Computed properties of Ac2SeTeF2 (P-3m1)

The starting structure is a calculated one from the Alexandria database (agm004743696).

Method
Structure relaxed by HSE06 in the program VASP. Also run on that structure: TASK (VASP). Relaxed separately: r2SCAN (VASP) and the machine-learned potential SevenNet-l3i5.

Computing times, on virtual CPUs of a shared Intel Xeon server
Method | k-points | One run
HSE06 (VASP) | 4×4×2 | 5.7 min on 4 CPUs
r2SCAN (VASP) | 7×7×3 | 6 min on 1 CPU
TASK (VASP) | 7×7×3 | 4.9 min on 1 CPU
r2SCAN+rVV10 (VASP) | 7×7×3 | 5.2 min on 4 CPUs
M06-SX (VASP) | 4×4×2 | 10 min on 16 CPUs
SevenNet-l3i5 | n/a | under 1 s on 1 CPU
One run is the wall time to compute the 6-atom cell from scratch, at fixed geometry with those k-points, plus any analysis of its bands, orbitals and charges, which differs between methods. Semilocal runs correct the energies, forces and stresses of HSE06 (VASP) and M06-SX (VASP) for a coarse k-mesh, and a single run's time leaves them out.

Spin-orbit coupling is left out of the properties listed below, though the crystal holds Ac and Te. TASK is a meta-GGA for band gaps, whose exchange depends strongly on the kinetic energy density, with LDA correlation. The HSE06 k-mesh is coarse, which can put its gap about 0.1 eV off.

Structure
The crystal is trigonal (P-3m1). Its primitive cell in JSON:
{"lattice_angstrom": [[4.4026, 0.0, 0.0], [-2.2013, 3.8128, 0.0], [0.0, 0.0, 8.8125]], "species": ["F", "F", "Se", "Te", "Ac", "Ac"], "fractional": [[0.3333, 0.6667, 0.7343], [0.6667, 0.3333, 0.2657], [0.0, 0.0, 0.5], [0.0, 0.0, 0.0], [0.3333, 0.6667, 0.2643], [0.6667, 0.3333, 0.7357]]}

Stability
At 0 K, PBEsol in the program VASP finds no imaginary vibration at the zone centre.

Properties
Property | Method and value
Band gap (eV) | HSE06 gives 2.27, r2SCAN gives 1.94, TASK gives 2.75
Formation energy (eV/atom) | HSE06 gives −3.177, r2SCAN gives −3.297, SevenNet-l3i5 gives −2.857
Volume per atom (Å³) | HSE06 gives 24.65, r2SCAN gives 24.86, SevenNet-l3i5 gives 25.20
Bulk modulus (GPa) | HSE06 gives 75, r2SCAN gives 73, SevenNet-l3i5 gives 54
Harmonic-mean electron mass (m_e) | r2SCAN gives 0.346, TASK gives 0.363
Harmonic-mean hole mass (m_e) | r2SCAN gives 0.55, TASK gives 0.61
Shear modulus (GPa) | HSE06 gives 40, r2SCAN gives 41, SevenNet-l3i5 gives 27

In HSE06 the gap is direct; the valence edge is mainly Te p; the conduction edge is mainly Ac d.